Relaxed structures: CrTiZrN3

Films of CrTiZrN3 with (110) faces were cut to different thicknesses. Each has the bulk's composition, and bare surfaces. The in-plane lattice was held at the bulk's, and all atoms relaxed.

CrTiZrN3 (I4mm), spin-polarized, relaxed in r2SCAN:
{"group": "I4mm", "cell": {"a": 3.109, "c": 12.936}, "sites": [["Cr", "2a", 0, 0, 0.0055], ["N", "2a", 0, 0, 0.1622], ["N", "2a", 0, 0, 0.5041], ["N", "2a", 0, 0, 0.8344], ["Ti", "2a", 0, 0, 0.6566], ["Zr", "2a", 0, 0, 0.3371]]}

The (110) surface of CrTiZrN3 (I4mm), 4.3 Å film, spin-polarized, relaxed in r2SCAN:
12
Lattice="6.8323 -0.0079 0 -1.4094 4.1639 0 0 0 15.1708" pbc="T T F"
N 5.366 4.137 6.426
Zr 1.993 0.675 6.469
N 4.133 1.399 6.518
Cr 6.076 2.057 6.543
N 1.332 2.771 6.581
Ti 3.496 3.504 6.639
Ti 4.201 1.422 8.532
N 2.037 0.689 8.59
Cr 5.372 4.139 8.628
N 6.07 2.055 8.744
Zr 1.289 2.757 8.702
N 3.428 3.481 8.653

The (110) surface of CrTiZrN3 (I4mm), 4.3 Å film, spin-polarized, relaxed in PBEsol:
12
Lattice="6.7709 -0.0005 0 -1.3922 4.1133 0 0 0 15.1708" pbc="T T F"
N 5.317 4.092 6.411
Zr 1.974 0.668 6.491
N 4.108 1.39 6.515
N 1.332 2.743 6.562
Ti 3.461 3.464 6.652
Cr 6.018 2.037 6.758
Cr 5.322 4.094 8.413
Ti 4.158 1.407 8.519
N 2.028 0.686 8.609
Zr 1.278 2.725 8.679
N 3.412 3.447 8.655
N 6.013 2.035 8.759

The (110) surface of CrTiZrN3 (I4mm), 6.5 Å film, spin-polarized, relaxed in r2SCAN:
18
Lattice="6.8323 -0.0079 0 -1.4094 4.1639 0 0 0 17.3415" pbc="T T F"
Cr 6.082 2.059 6.428
N 1.351 2.778 6.38
Zr 2.01 0.68 6.512
N 4.125 1.396 6.518
N 5.36 4.135 6.538
Ti 3.486 3.5 6.698
N 2.013 0.681 8.671
Ti 4.246 1.437 8.671
N 6.071 2.055 8.671
Zr 1.232 2.737 8.671
N 3.431 3.482 8.671
Cr 5.367 4.137 8.671
Ti 3.486 3.5 10.643
Zr 2.01 0.68 10.829
N 4.125 1.396 10.823
N 5.36 4.135 10.804
Cr 6.082 2.059 10.913
N 1.351 2.778 10.961

The (110) surface of CrTiZrN3 (I4mm), 6.5 Å film, spin-polarized, relaxed in PBEsol:
18
Lattice="6.7709 -0.0005 0 -1.3922 4.1133 0 0 0 17.3415" pbc="T T F"
N 1.324 2.741 6.388
Zr 1.992 0.674 6.534
N 4.117 1.393 6.515
Cr 6.019 2.037 6.578
N 5.318 4.092 6.551
Ti 3.462 3.464 6.711
N 2.006 0.679 8.671
Ti 4.169 1.411 8.671
N 6.015 2.036 8.671
Zr 1.24 2.712 8.671
N 3.408 3.446 8.671
Cr 5.331 4.097 8.671
Ti 3.462 3.464 10.63
Zr 1.992 0.674 10.808
N 4.117 1.393 10.827
Cr 6.019 2.037 10.763
N 5.318 4.092 10.791
N 1.324 2.741 10.954

The (110) surface of CrTiZrN3 (I4mm), 8.7 Å film, spin-polarized, relaxed in r2SCAN:
24
Lattice="6.8323 -0.0079 0 -1.4094 4.1639 0 0 0 19.5123" pbc="T T F"
Cr 6.084 2.059 6.406
N 1.37 2.784 6.387
Zr 2.021 0.684 6.479
N 4.132 1.399 6.547
N 5.358 4.134 6.523
Ti 3.485 3.5 6.701
N 2.014 0.682 8.582
Cr 5.366 4.137 8.638
Ti 4.235 1.433 8.742
N 6.073 2.056 8.749
Zr 1.232 2.737 8.679
N 3.423 3.479 8.664
Zr 1.936 0.655 10.834
N 4.128 1.397 10.848
Ti 3.53 3.515 10.771
N 5.368 4.138 10.764
Cr 6.071 2.055 10.875
N 1.309 2.764 10.931
Ti 4.19 1.418 12.811
N 6.063 2.052 12.989
Zr 1.317 2.766 13.033
N 3.428 3.481 12.966
N 2.075 0.702 13.125
Cr 5.379 4.141 13.106

The (110) surface of CrTiZrN3 (I4mm), 8.7 Å film, spin-polarized, relaxed in PBEsol:
24
Lattice="6.7709 -0.0005 0 -1.3922 4.1133 0 0 0 19.5123" pbc="T T F"
N 1.346 2.748 6.405
Zr 1.997 0.676 6.504
Cr 6.036 2.043 6.524
N 4.117 1.393 6.563
N 5.318 4.092 6.551
Ti 3.462 3.464 6.726
N 2.001 0.677 8.596
Cr 5.318 4.092 8.64
N 6.014 2.035 8.726
Zr 1.227 2.708 8.689
N 3.397 3.442 8.682
Ti 4.191 1.419 8.753
Zr 1.923 0.651 10.824
N 4.093 1.385 10.83
Ti 3.495 3.475 10.759
N 5.317 4.092 10.787
Cr 6.014 2.036 10.872
N 1.304 2.734 10.916
Ti 4.158 1.407 12.786
N 3.42 3.45 12.949
N 6.014 2.036 12.962
Zr 1.301 2.732 13.008
Cr 5.34 4.1 12.988
N 2.042 0.691 13.107
